Relaxed structures: Co3Ga2Ge2

In Co3Ga2Ge2, every Ga atom was replaced by Al, In or Sn. Each began in the structure of Co3Ga2Ge2, and the atoms and the lattice relaxed within its symmetry.

Co3Ga2Ge2 (Immm), relaxed in r2SCAN+rVV10:
{"group": "Immm", "cell": {"a": 3.875, "b": 4.017, "c": 11.467}, "sites": [["Co", "2a", 0, 0, 0], ["Co", "4i", 0, 0, 0.2394], ["Ga", "4j", 0, 0.5, 0.1156], ["Ge", "4j", 0, 0.5, 0.3768]]}

Co3Ga2Ge2 (Immm), relaxed in HSE03:
{"group": "Immm", "cell": {"a": 3.856, "b": 4.008, "c": 11.573}, "sites": [["Co", "2a", 0, 0, 0], ["Co", "4i", 0, 0, 0.2395], ["Ga", "4j", 0, 0.5, 0.1159], ["Ge", "4j", 0, 0.5, 0.3777]]}

Co3Al2Ge2 (Immm), relaxed in PBEsol:
{"group": "Immm", "cell": {"a": 3.859, "b": 3.996, "c": 11.482}, "sites": [["Al", "4j", 0, 0.5, 0.117], ["Co", "2a", 0, 0, 0], ["Co", "4i", 0, 0, 0.2404], ["Ge", "4j", 0, 0.5, 0.3767]]}

Co3Al2Ge2 (Immm), relaxed in r2SCAN+rVV10:
{"group": "Immm", "cell": {"a": 3.855, "b": 3.981, "c": 11.48}, "sites": [["Al", "4j", 0, 0.5, 0.117], ["Co", "2a", 0, 0, 0], ["Co", "4i", 0, 0, 0.2411], ["Ge", "4j", 0, 0.5, 0.377]]}

Co3Al2Ge2 (Immm), relaxed in HSE06:
{"group": "Immm", "cell": {"a": 3.84, "b": 3.941, "c": 11.551}, "sites": [["Al", "4j", 0, 0.5, 0.117], ["Co", "2a", 0, 0, 0], ["Co", "4i", 0, 0, 0.2421], ["Ge", "4j", 0, 0.5, 0.379]]}

Co3Al2Ge2 (Immm), relaxed in HSE03:
{"group": "Immm", "cell": {"a": 3.849, "b": 3.946, "c": 11.542}, "sites": [["Al", "4j", 0, 0.5, 0.1172], ["Co", "2a", 0, 0, 0], ["Co", "4i", 0, 0, 0.242], ["Ge", "4j", 0, 0.5, 0.3788]]}

Co3In2Ge2 (Immm), unstable to distortion according to a learned potential, relaxed in PBEsol:
{"group": "Immm", "cell": {"a": 3.864, "b": 4.449, "c": 12.04}, "sites": [["Co", "2a", 0, 0, 0], ["Co", "4i", 0, 0, 0.2311], ["Ge", "4j", 0, 0.5, 0.3777], ["In", "4j", 0, 0.5, 0.1176]]}

Co3In2Ge2 (Immm), unstable to distortion according to a learned potential, relaxed in r2SCAN+rVV10:
{"group": "Immm", "cell": {"a": 3.858, "b": 4.441, "c": 12.067}, "sites": [["Co", "2a", 0, 0, 0], ["Co", "4i", 0, 0, 0.232], ["Ge", "4j", 0, 0.5, 0.377], ["In", "4j", 0, 0.5, 0.1172]]}

Co3In2Ge2 (Immm), unstable to distortion according to a learned potential, relaxed in HSE06:
{"group": "Immm", "cell": {"a": 3.817, "b": 4.466, "c": 12.11}, "sites": [["Co", "2a", 0, 0, 0], ["Co", "4i", 0, 0, 0.2313], ["Ge", "4j", 0, 0.5, 0.3779], ["In", "4j", 0, 0.5, 0.1173]]}

Co3In2Ge2 (Immm), unstable to distortion according to a learned potential, relaxed in HSE03:
{"group": "Immm", "cell": {"a": 3.824, "b": 4.474, "c": 12.118}, "sites": [["Co", "2a", 0, 0, 0], ["Co", "4i", 0, 0, 0.2312], ["Ge", "4j", 0, 0.5, 0.3779], ["In", "4j", 0, 0.5, 0.1174]]}

Co3Sn2Ge2 (Immm), spin-polarized, unstable to distortion according to a learned potential, relaxed in PBEsol:
{"group": "Immm", "cell": {"a": 3.96, "b": 4.527, "c": 11.714}, "sites": [["Co", "2a", 0, 0, 0], ["Co", "4i", 0, 0, 0.2355], ["Ge", "4j", 0, 0.5, 0.3786], ["Sn", "4j", 0, 0.5, 0.1218]]}

Co3Sn2Ge2 (Immm), spin-polarized, unstable to distortion according to a learned potential, relaxed in r2SCAN+rVV10:
{"group": "Immm", "cell": {"a": 3.949, "b": 4.539, "c": 11.834}, "sites": [["Co", "2a", 0, 0, 0], ["Co", "4i", 0, 0, 0.2397], ["Ge", "4j", 0, 0.5, 0.379], ["Sn", "4j", 0, 0.5, 0.1199]]}

Co3Al2Ge2 (Immm), held on the lattice of Co3Ga2Ge2, relaxed in r2SCAN:
{"group": "Immm", "cell": {"a": 3.886, "b": 4.033, "c": 11.503}, "sites": [["Al", "4j", 0, 0.5, 0.1172], ["Co", "2a", 0, 0, 0], ["Co", "4i", 0, 0, 0.2403], ["Ge", "4j", 0, 0.5, 0.3765]]}

Co3Al2Ge2 (Immm), held on the lattice of Co3Ga2Ge2, relaxed in PBEsol:
{"group": "Immm", "cell": {"a": 3.886, "b": 4.029, "c": 11.462}, "sites": [["Al", "4j", 0, 0.5, 0.1172], ["Co", "2a", 0, 0, 0], ["Co", "4i", 0, 0, 0.24], ["Ge", "4j", 0, 0.5, 0.3765]]}

Co3Al2Ge2 (Immm), held on the lattice of Co3Ga2Ge2, relaxed in r2SCAN+rVV10:
{"group": "Immm", "cell": {"a": 3.875, "b": 4.017, "c": 11.467}, "sites": [["Al", "4j", 0, 0.5, 0.1172], ["Co", "2a", 0, 0, 0], ["Co", "4i", 0, 0, 0.2406], ["Ge", "4j", 0, 0.5, 0.3768]]}

Co3Al2Ge2 (Immm), held on the lattice of Co3Ga2Ge2, relaxed in HSE06:
{"group": "Immm", "cell": {"a": 3.85, "b": 3.995, "c": 11.583}, "sites": [["Al", "4j", 0, 0.5, 0.117], ["Co", "2a", 0, 0, 0], ["Co", "4i", 0, 0, 0.2415], ["Ge", "4j", 0, 0.5, 0.3788]]}

Co3Al2Ge2 (Immm), held on the lattice of Co3Ga2Ge2, relaxed in HSE03:
{"group": "Immm", "cell": {"a": 3.856, "b": 4.007, "c": 11.575}, "sites": [["Al", "4j", 0, 0.5, 0.1172], ["Co", "2a", 0, 0, 0], ["Co", "4i", 0, 0, 0.2414], ["Ge", "4j", 0, 0.5, 0.3785]]}
